Relaxed structures: ZrW2

One point defect at a time was put into ZrW2: Zr vacancy; W vacancy. The perfect cell has 24 atoms. Its lattice was held, and the atoms relaxed.

A neutral Zr vacancy in ZrW2 (Fd-3m), 24-atom cell, relaxed in PBEsol (VASP):
{"group": "P-43m", "cell": {"a": 7.583}, "sites": [["W", "4e", 0.3748, 0.3748, 0.3748], ["W", "12i", 0.125, 0.125, 0.3745], ["Zr", "3c", 0, 0.5, 0.5], ["Zr", "4e", 0.2482, 0.2482, 0.7518]]}

A neutral W vacancy in ZrW2 (Fd-3m), 24-atom cell, relaxed in PBEsol (VASP):
{"group": "R-3m", "cell": {"a": 10.724, "c": 13.134}, "sites": [["W", "9e", 0, 0.5, 0], ["W", "18g", 0, 0.2513, 0.5], ["W", "18h", 0.0814, 0.1629, 0.1615], ["Zr", "6c", 0, 0, 0.3728], ["Zr", "18h", 0.0078, 0.5039, 0.3759]]}
